Relaxed structures: MgCdZnO3

One point defect at a time was put into MgCdZnO3: Zn-on-Mg antisite (site 1 of 2); Zn-on-Mg antisite (site 2 of 2); Li interstitial. The perfect cell has 36 atoms. Its lattice was held, and the atoms relaxed.

MgCdZnO3 (P3m1), relaxed in PBEsol (VASP):
{"group": "P3m1", "cell": {"a": 3.34, "c": 16.453}, "sites": [["Cd", "1b", "1/3", "2/3", 0.3354], ["Cd", "1b", "1/3", "2/3", 0.9899], ["Mg", "1a", 0, 0, 0.8222], ["Mg", "1b", "1/3", "2/3", 0.6672], ["O", "1a", 0, 0, 0.0476], ["O", "1a", 0, 0, 0.3929], ["O", "1a", 0, 0, 0.7028], ["O", "1b", "1/3", "2/3", 0.2009], ["O", "1b", "1/3", "2/3", 0.5474], ["O", "1b", "1/3", "2/3", 0.8555], ["Zn", "1a", 0, 0, 0.1663], ["Zn", "1a", 0, 0, 0.5113]]}

A neutral Zn-on-Mg antisite (site 1 of 2) in MgCdZnO3 (P3m1), 36-atom cell, relaxed in PBEsol (VASP):
{"group": "P31m", "cell": {"a": 5.785, "c": 16.453}, "sites": [["Cd", "3c", 0, 0.6665, 0.6646], ["Cd", "3c", 0, 0.668, 0.01], ["Mg", "2b", "1/3", "2/3", 0.178], ["Mg", "3c", 0, 0.6654, 0.3327], ["O", "1a", 0, 0, 0.2988], ["O", "1a", 0, 0, 0.607], ["O", "1a", 0, 0, 0.9517], ["O", "2b", "1/3", "2/3", 0.2972], ["O", "2b", "1/3", "2/3", 0.6069], ["O", "2b", "1/3", "2/3", 0.9526], ["O", "3c", 0, 0.6661, 0.1444], ["O", "3c", 0, 0.6664, 0.7989], ["O", "3c", 0, 0.6667, 0.4524], ["Zn", "1a", 0, 0, 0.1792], ["Zn", "1a", 0, 0, 0.4886], ["Zn", "1a", 0, 0, 0.8333], ["Zn", "2b", "1/3", "2/3", 0.4886], ["Zn", "2b", "1/3", "2/3", 0.8339]]}

A neutral Zn-on-Mg antisite (site 2 of 2) in MgCdZnO3 (P3m1), 36-atom cell, relaxed in PBEsol (VASP):
{"group": "P31m", "cell": {"a": 5.785, "c": 16.453}, "sites": [["Cd", "1a", 0, 0, 0.0085], ["Cd", "1a", 0, 0, 0.6653], ["Cd", "2b", "1/3", "2/3", 0.0108], ["Cd", "2b", "1/3", "2/3", 0.6643], ["Mg", "2b", "1/3", "2/3", 0.3335], ["Mg", "3c", 0, 0.331, 0.1778], ["O", "1a", 0, 0, 0.1426], ["O", "1a", 0, 0, 0.4528], ["O", "1a", 0, 0, 0.7996], ["O", "2b", "1/3", "2/3", 0.1451], ["O", "2b", "1/3", "2/3", 0.4529], ["O", "2b", "1/3", "2/3", 0.7986], ["O", "3c", 0, 0.3324, 0.607], ["O", "3c", 0, 0.3346, 0.2972], ["O", "3c", 0, 0.3353, 0.9522], ["Zn", "1a", 0, 0, 0.3328], ["Zn", "3c", 0, 0.3341, 0.4887], ["Zn", "3c", 0, 0.3342, 0.8337]]}

A neutral Li interstitial in MgCdZnO3 (P3m1), 36-atom cell, relaxed in PBEsol (VASP):
{"group": "P31m", "cell": {"a": 5.785, "c": 16.453}, "sites": [["Cd", "3c", 0, 0.3309, 0.6594], ["Cd", "3c", 0, 0.3603, 0.011], ["Li", "1a", 0, 0, 0.9057], ["Mg", "3c", 0, 0.3335, 0.3308], ["Mg", "3c", 0, 0.6678, 0.1773], ["O", "3c", 0, 0.3161, 0.7959], ["O", "3c", 0, 0.3331, 0.4502], ["O", "3c", 0, 0.3346, 0.1445], ["O", "3c", 0, 0.6645, 0.6033], ["O", "3c", 0, 0.667, 0.2962], ["O", "3c", 0, 0.6912, 0.9461], ["Zn", "3c", 0, 0.6401, 0.8259], ["Zn", "3c", 0, 0.6663, 0.4847]]}
